Relaxed structures: Al6AsSb5

In Al6AsSb5, one Sb atom in 30 (site 4 of 5) was replaced by P or Te. All runs used one cell of 72 atoms, in which the atoms and the lattice relaxed.

Al6AsSb5 (Cm), relaxed in r2SCAN+D4:
{"group": "Cm", "cell": {"a": 18.702, "b": 4.296, "c": 8.592, "beta": 103.22}, "sites": [["Al", "2a", 0.0005, 0, 0.9989], ["Al", "2a", 0.1644, 0.5, 0.3354], ["Al", "2a", 0.1689, 0.5, 0.8317], ["Al", "2a", 0.337, 0, 0.1821], ["Al", "2a", 0.3382, 0, 0.6557], ["Al", "2a", 0.4912, 0.5, 0.4967], ["As", "2a", 0.4171, 0, 0.4585], ["Sb", "2a", 0.0796, 0, 0.295], ["Sb", "2a", 0.0827, 0, 0.7858], ["Sb", "2a", 0.2509, 0.5, 0.1304], ["Sb", "2a", 0.2534, 0.5, 0.6219], ["Sb", "2a", 0.416, 0, 0.958]]}

P substituting for Sb (site 4 of 5) in Al6AsSb5 (Cm), 1 in 30, relaxed in r2SCAN:
72
Lattice="7.3841 -6.4453 8.3669 -7.3841 -6.4453 -8.3669 11.3163 -6.4453 -8.3617" pbc="T T T"
Al 4.017 -12.891 -16.547
P 4.836 -12.891 -14.262
Al 6.224 -14.867 -13.944
Al 6.224 -10.914 -13.944
As 1.537 -10.771 -12.92
Sb 7.416 -15.021 -11.559
Sb 7.416 -10.76 -11.559
Al -0.341 -10.761 -11.261
Sb 3.929 -12.891 -10.189
Sb 3.928 -8.598 -10.158
Al 5.454 -15.033 -9.77
Al 5.454 -10.748 -9.77
Al -3.878 -8.592 -9.778
Sb 9.859 -17.213 -8.696
Sb 9.831 -12.891 -8.715
Sb 0.455 -10.733 -8.707
Sb 9.859 -8.568 -8.696
Al 1.973 -8.595 -8.372
Sb 6.404 -15.04 -7.273
Sb 6.404 -10.741 -7.273
Sb -3.005 -8.566 -7.252
Sb 6.408 -6.445 -7.275
Al 7.922 -17.186 -6.845
Al 7.913 -12.891 -6.84
Al -1.477 -10.725 -6.826
Al 7.922 -8.595 -6.845
Al -1.449 -6.445 -6.845
Sb 12.239 -15.082 -5.895
Sb 2.868 -12.891 -5.89
Sb 12.239 -10.699 -5.895
Sb 2.876 -8.594 -5.896
Al 13.729 -12.891 -5.554
Al 4.382 -10.743 -5.556
Al 4.385 -6.445 -5.561
As 8.921 -8.565 -4.553
As 8.873 -12.891 -4.532
As -0.494 -10.738 -4.524
As -0.494 -6.445 -4.53
Al 10.341 -6.445 -4.332
Al 10.184 -15.042 -4.22
Al 10.184 -10.74 -4.22
Al 0.824 -8.59 -4.208
Al 0.824 -4.301 -4.208
Sb 5.507 -15.053 -3.168
Sb 14.825 -12.891 -3.155
Sb 5.507 -10.729 -3.168
Sb 5.495 -6.445 -3.168
Al 7.01 -12.891 -2.882
Al -2.358 -10.739 -2.878
Al 7.043 -8.575 -2.894
Al -2.359 -6.445 -2.877
Sb 11.312 -10.738 -1.791
Sb 1.973 -8.596 -1.792
Sb 1.973 -4.294 -1.792
Sb 1.958 -12.891 -1.735
Al 12.829 -12.891 -1.401
Al 3.506 -10.744 -1.411
Al 3.495 -6.445 -1.415
Sb 7.858 -12.891 -0.348
Sb 7.839 -8.603 -0.34
Al 9.357 -10.741 -0.005
Al 0.014 -8.595 -0.007
Al 9.341 -6.445 -0.015
Al 0.014 -4.296 -0.007
Sb 4.379 -10.77 1.115
Sb 4.428 -6.445 1.09
Al 5.907 -8.611 1.541
Sb 10.26 -10.742 2.471
Al 11.766 -8.593 2.811
As 6.89 -8.598 3.843
Al 8.199 -6.445 4.188
Al 5.026 -8.597 5.488

P substituting for Sb (site 4 of 5) in Al6AsSb5 (Cm), 1 in 30, relaxed in PBEsol:
72
Lattice="7.3619 -6.4286 8.3439 -7.3619 -6.4286 -8.3439 11.2785 -6.4286 -8.3353" pbc="T T T"
Al 4.003 -12.857 -16.498
P 4.816 -12.857 -14.219
Al 6.196 -14.826 -13.902
Al 6.196 -10.888 -13.902
As 1.535 -10.745 -12.882
Sb 7.391 -14.982 -11.526
Sb 7.391 -10.732 -11.526
Al -0.338 -10.735 -11.229
Sb 3.913 -12.857 -10.159
Sb 3.916 -8.577 -10.131
Al -3.862 -8.57 -9.751
Al 5.436 -14.993 -9.74
Al 5.436 -10.721 -9.74
Sb 9.826 -17.17 -8.67
Sb 9.796 -12.857 -8.688
Sb 0.447 -10.704 -8.68
Sb 9.826 -8.544 -8.67
Al 1.966 -8.573 -8.349
Sb 6.385 -6.429 -7.253
Sb 6.381 -15.001 -7.25
Sb 6.381 -10.713 -7.25
Sb -3 -8.543 -7.229
Al 7.895 -17.141 -6.823
Al 7.885 -12.857 -6.818
Al -1.478 -10.695 -6.804
Al 7.895 -8.573 -6.823
Al -1.447 -6.429 -6.825
Sb 12.199 -15.044 -5.875
Sb 2.854 -12.857 -5.871
Sb 12.199 -10.67 -5.875
Sb 2.863 -8.571 -5.878
Al 13.681 -12.857 -5.535
Al 4.364 -10.715 -5.538
Al 4.368 -6.429 -5.544
As 8.848 -12.857 -4.517
As -0.489 -10.71 -4.511
As 8.897 -8.54 -4.538
As -0.491 -6.429 -4.516
Al 10.308 -6.429 -4.318
Al 10.149 -15.003 -4.206
Al 10.149 -10.711 -4.206
Al 0.819 -8.567 -4.195
Al 0.819 -4.29 -4.195
Sb 5.494 -15.015 -3.16
Sb 5.494 -10.699 -3.16
Sb 5.478 -6.429 -3.158
Sb 14.778 -12.857 -3.143
Al 6.989 -12.857 -2.873
Al -2.351 -10.711 -2.87
Al 7.024 -8.551 -2.885
Al -2.352 -6.429 -2.869
Sb 11.278 -10.709 -1.787
Sb 1.97 -8.575 -1.789
Sb 1.97 -4.282 -1.789
Sb 1.955 -12.857 -1.73
Al 12.789 -12.857 -1.394
Al 3.499 -10.716 -1.407
Al 3.486 -6.429 -1.41
Sb 7.831 -12.857 -0.346
Sb 7.809 -8.582 -0.336
Al 9.328 -10.713 -0.005
Al 0.015 -8.573 -0.008
Al 9.308 -6.429 -0.013
Al 0.015 -4.285 -0.008
Sb 4.362 -10.743 1.115
Sb 4.413 -6.429 1.088
Al 5.884 -8.59 1.54
Sb 10.225 -10.715 2.466
Al 11.725 -8.571 2.806
As 6.873 -8.575 3.833
Al 8.171 -6.429 4.181
Al 5.011 -8.575 5.474

P substituting for Sb (site 4 of 5) in Al6AsSb5 (Cm), 1 in 30, relaxed in r2SCAN+D4:
72
Lattice="7.3583 -6.4231 8.3382 -7.3583 -6.4231 -8.3382 11.277 -6.4231 -8.3332" pbc="T T T"
Al 4.004 -12.846 -16.49
P 4.818 -12.846 -14.213
Al 6.201 -14.815 -13.896
Al 6.201 -10.877 -13.896
As 1.534 -10.735 -12.876
Sb 7.391 -14.969 -11.52
Sb 7.391 -10.723 -11.52
Al -0.338 -10.724 -11.223
Sb 3.915 -12.846 -10.155
Sb 3.915 -8.569 -10.124
Al 5.436 -14.981 -9.736
Al 5.436 -10.711 -9.736
Al -3.863 -8.563 -9.745
Sb 9.825 -17.154 -8.667
Sb 9.796 -12.846 -8.685
Sb 0.452 -10.696 -8.677
Sb 9.825 -8.538 -8.667
Al 1.967 -8.565 -8.344
Sb 6.385 -6.423 -7.251
Sb 6.382 -14.988 -7.248
Sb 6.382 -10.704 -7.248
Sb -2.995 -8.537 -7.226
Al 7.895 -17.127 -6.821
Al 7.885 -12.846 -6.816
Al -1.473 -10.687 -6.802
Al 7.895 -8.565 -6.821
Al -1.444 -6.423 -6.821
Sb 12.196 -15.03 -5.874
Sb 2.856 -12.846 -5.869
Sb 12.196 -10.662 -5.874
Sb 2.865 -8.564 -5.875
Al 13.68 -12.846 -5.535
Al 4.366 -10.706 -5.537
Al 4.369 -6.423 -5.542
As 8.844 -12.846 -4.517
As -0.491 -10.701 -4.509
As 8.892 -8.535 -4.537
As -0.491 -6.423 -4.514
Al 10.304 -6.423 -4.317
Al 10.147 -14.99 -4.206
Al 10.147 -10.702 -4.206
Al 0.819 -8.56 -4.194
Al 0.819 -4.286 -4.194
Sb 5.49 -15.001 -3.158
Sb 5.49 -10.691 -3.158
Sb 5.477 -6.423 -3.157
Sb 14.774 -12.846 -3.144
Al 6.987 -12.846 -2.873
Al -2.349 -10.702 -2.869
Al 7.021 -8.545 -2.885
Al -2.35 -6.423 -2.868
Sb 11.273 -10.701 -1.786
Sb 1.967 -8.567 -1.787
Sb 1.967 -4.279 -1.787
Sb 1.952 -12.846 -1.73
Al 12.785 -12.846 -1.396
Al 3.495 -10.707 -1.406
Al 3.484 -6.423 -1.41
Sb 7.829 -12.846 -0.347
Sb 7.81 -8.573 -0.339
Al 9.325 -10.704 -0.005
Al 0.015 -8.565 -0.007
Al 9.309 -6.423 -0.015
Al 0.015 -4.281 -0.007
Sb 4.363 -10.732 1.112
Sb 4.413 -6.423 1.087
Al 5.886 -8.582 1.536
Sb 10.223 -10.705 2.463
Al 11.724 -8.564 2.802
As 6.868 -8.568 3.83
Al 8.169 -6.423 4.174
Al 5.01 -8.567 5.47

Te substituting for Sb (site 4 of 5) in Al6AsSb5 (Cm), 1 in 30, relaxed in r2SCAN:
72
Lattice="7.3971 -6.4984 8.3926 -7.3971 -6.4984 -8.3926 11.3258 -6.4984 -8.3781" pbc="T T T"
Te 4.846 -12.997 -14.284
As 1.483 -10.82 -12.939
Sb 7.457 -15.155 -11.531
Sb 7.457 -10.839 -11.531
Al -0.386 -10.835 -11.275
Sb 3.946 -12.997 -10.181
Sb 3.931 -8.661 -10.186
Al 5.443 -15.174 -9.785
Al 5.443 -10.819 -9.785
Al -3.901 -8.677 -9.817
Sb 9.837 -17.316 -8.721
Sb 9.841 -12.997 -8.73
Sb 0.478 -10.827 -8.738
Sb 9.837 -8.678 -8.721
Al 1.969 -12.997 -8.389
Al 1.978 -8.664 -8.389
Sb 6.41 -15.159 -7.286
Sb 6.41 -10.834 -7.286
Sb -2.943 -8.656 -7.311
Sb 6.405 -6.498 -7.289
Al 7.9 -17.33 -6.851
Al 7.915 -12.997 -6.851
Al -1.446 -10.836 -6.856
Al 7.9 -8.663 -6.851
Al -1.43 -6.498 -6.857
Sb 12.221 -15.156 -5.897
Sb 2.876 -12.997 -5.902
Sb 12.221 -10.838 -5.897
Sb 2.879 -8.665 -5.905
Al 13.796 -17.251 -5.551
Al 13.754 -12.997 -5.559
Al 4.378 -10.83 -5.568
Al 13.796 -8.743 -5.551
Al 4.377 -6.498 -5.567
As 8.874 -12.997 -4.54
As -0.485 -10.828 -4.543
As 8.88 -8.675 -4.547
As -0.479 -6.498 -4.545
Al 10.151 -15.153 -4.205
Al 10.151 -10.841 -4.205
Al 0.807 -8.665 -4.228
Al 0.807 -4.332 -4.228
Al 10.075 -6.498 -4.143
Sb 5.501 -15.164 -3.172
Sb 14.848 -12.997 -3.152
Sb 5.501 -10.83 -3.172
Sb 5.496 -6.498 -3.169
Al 7.012 -12.997 -2.884
Al -2.348 -10.839 -2.897
Al 7.011 -8.66 -2.882
Al -2.335 -6.498 -2.893
Sb 1.994 -12.997 -1.804
Sb 11.328 -10.835 -1.794
Sb 1.977 -8.66 -1.809
Sb 1.977 -4.337 -1.809
Al 12.843 -12.997 -1.399
Al 3.496 -10.818 -1.425
Al 3.496 -6.498 -1.415
Sb 7.88 -12.997 -0.349
Sb 7.875 -8.668 -0.346
Al 9.375 -10.831 0.004
Al 0.026 -8.657 -0.018
Al 0.026 -4.34 -0.018
Sb 4.454 -10.84 1.081
Sb 4.445 -6.498 1.093
Al 5.951 -8.66 1.536
Sb 10.276 -10.83 2.488
Al 11.775 -8.665 2.824
As 6.912 -8.667 3.849
Al 8.193 -6.498 4.169
Al 5.049 -8.656 5.496
Al 7.385 -6.498 8.31

Te substituting for Sb (site 4 of 5) in Al6AsSb5 (Cm), 1 in 30, relaxed in PBEsol:
72
Lattice="7.3769 -6.4792 8.3704 -7.3769 -6.4792 -8.3704 11.2878 -6.4792 -8.3497" pbc="T T T"
Te 4.826 -12.958 -14.24
As 1.478 -10.788 -12.903
Sb 7.431 -15.109 -11.493
Sb 7.431 -10.808 -11.493
Al -0.385 -10.804 -11.241
Sb 3.933 -12.958 -10.152
Sb 3.917 -8.635 -10.157
Al 5.423 -15.13 -9.753
Al 5.423 -10.786 -9.753
Al -3.89 -8.653 -9.791
Sb 9.801 -17.263 -8.692
Sb 9.806 -12.958 -8.701
Sb 0.47 -10.795 -8.711
Sb 9.801 -8.654 -8.692
Al 1.959 -12.958 -8.365
Al 1.969 -8.639 -8.364
Sb 6.386 -15.114 -7.262
Sb 6.386 -10.803 -7.262
Sb -2.937 -8.629 -7.293
Sb 6.379 -6.479 -7.266
Al 7.87 -17.279 -6.829
Al 7.887 -12.958 -6.828
Al -1.447 -10.803 -6.835
Al 7.87 -8.637 -6.829
Al -1.428 -6.479 -6.836
Sb 12.176 -15.11 -5.875
Sb 2.862 -12.958 -5.882
Sb 12.176 -10.807 -5.875
Sb 2.866 -8.639 -5.885
Al 13.748 -17.201 -5.529
Al 13.706 -12.958 -5.537
Al 4.36 -10.798 -5.549
Al 13.748 -8.716 -5.529
Al 4.359 -6.479 -5.547
As 8.847 -12.958 -4.524
As -0.482 -10.796 -4.53
As 8.855 -8.649 -4.533
As -0.474 -6.479 -4.532
Al 10.116 -15.108 -4.186
Al 10.116 -10.808 -4.186
Al 0.8 -8.64 -4.214
Al 0.8 -4.318 -4.214
Al 10.048 -6.479 -4.13
Sb 5.487 -15.12 -3.162
Sb 5.487 -10.797 -3.162
Sb 5.48 -6.479 -3.159
Sb 14.802 -12.958 -3.138
Al 6.991 -12.958 -2.872
Al -2.342 -10.807 -2.888
Al 6.992 -8.634 -2.871
Al -2.326 -6.479 -2.884
Sb 1.993 -12.958 -1.801
Sb 11.294 -10.803 -1.787
Sb 1.973 -8.634 -1.808
Sb 1.973 -4.324 -1.808
Al 12.804 -12.958 -1.391
Al 3.487 -10.785 -1.421
Al 3.487 -6.479 -1.41
Sb 7.854 -12.958 -0.345
Sb 7.847 -8.643 -0.341
Al 9.346 -10.799 0.007
Al 0.028 -8.63 -0.02
Al 0.028 -4.328 -0.02
Sb 4.44 -10.809 1.078
Sb 4.429 -6.479 1.091
Al 5.93 -8.634 1.535
Sb 10.243 -10.798 2.486
Al 11.737 -8.639 2.821
As 6.895 -8.641 3.84
Al 8.167 -6.479 4.162
Al 5.035 -8.63 5.483
Al 7.367 -6.479 8.288

Te substituting for Sb (site 4 of 5) in Al6AsSb5 (Cm), 1 in 30, relaxed in r2SCAN+D4:
72
Lattice="7.369 -6.4737 8.3622 -7.369 -6.4737 -8.3622 11.2852 -6.4737 -8.35" pbc="T T T"
Te 4.828 -12.947 -14.233
As 1.481 -10.779 -12.894
Sb 7.431 -15.097 -11.492
Sb 7.431 -10.798 -11.492
Al -0.381 -10.794 -11.236
Sb 3.918 -8.628 -10.152
Sb 3.933 -12.947 -10.147
Al 5.425 -15.117 -9.751
Al 5.425 -10.778 -9.751
Al -3.884 -8.645 -9.783
Sb 9.801 -17.25 -8.692
Sb 9.805 -12.947 -8.7
Sb 0.475 -10.786 -8.708
Sb 9.801 -8.645 -8.692
Al 1.962 -12.947 -8.361
Al 1.971 -8.631 -8.361
Sb 6.387 -15.102 -7.261
Sb 6.387 -10.793 -7.261
Sb -2.933 -8.622 -7.285
Sb 6.382 -6.474 -7.264
Al 7.872 -17.264 -6.827
Al 7.887 -12.947 -6.827
Al -1.44 -10.794 -6.831
Al 7.872 -8.631 -6.827
Al -1.424 -6.474 -6.832
Sb 12.175 -15.098 -5.877
Sb 2.865 -12.947 -5.882
Sb 12.175 -10.797 -5.877
Sb 2.869 -8.632 -5.885
Al 13.743 -17.186 -5.532
Al 13.702 -12.947 -5.541
Al 4.362 -10.789 -5.549
Al 13.743 -8.709 -5.532
Al 4.361 -6.474 -5.548
As 8.843 -12.947 -4.525
As -0.482 -10.787 -4.526
As 8.85 -8.642 -4.532
As -0.475 -6.474 -4.529
Al 10.113 -15.095 -4.191
Al 10.113 -10.8 -4.191
Al 0.806 -8.632 -4.213
Al 0.806 -4.315 -4.213
Al 10.038 -6.474 -4.13
Sb 5.483 -15.107 -3.162
Sb 5.483 -10.788 -3.162
Sb 5.477 -6.474 -3.16
Sb 14.795 -12.947 -3.143
Al 6.988 -12.947 -2.875
Al -2.339 -10.798 -2.886
Al 6.988 -8.627 -2.874
Al -2.325 -6.474 -2.882
Sb 1.988 -12.947 -1.797
Sb 11.287 -10.793 -1.79
Sb 1.971 -8.627 -1.803
Sb 1.971 -4.32 -1.803
Al 12.797 -12.947 -1.396
Al 3.485 -10.777 -1.421
Al 3.485 -6.474 -1.411
Sb 7.85 -12.947 -0.349
Sb 7.844 -8.635 -0.346
Al 9.34 -10.79 0.001
Al 0.025 -8.624 -0.019
Al 0.025 -4.324 -0.019
Sb 4.436 -10.799 1.078
Sb 4.427 -6.474 1.089
Al 5.929 -8.627 1.531
Sb 10.238 -10.789 2.477
Al 11.731 -8.632 2.813
As 6.887 -8.634 3.836
Al 8.164 -6.474 4.154
Al 5.03 -8.623 5.476
Al 7.357 -6.474 8.281
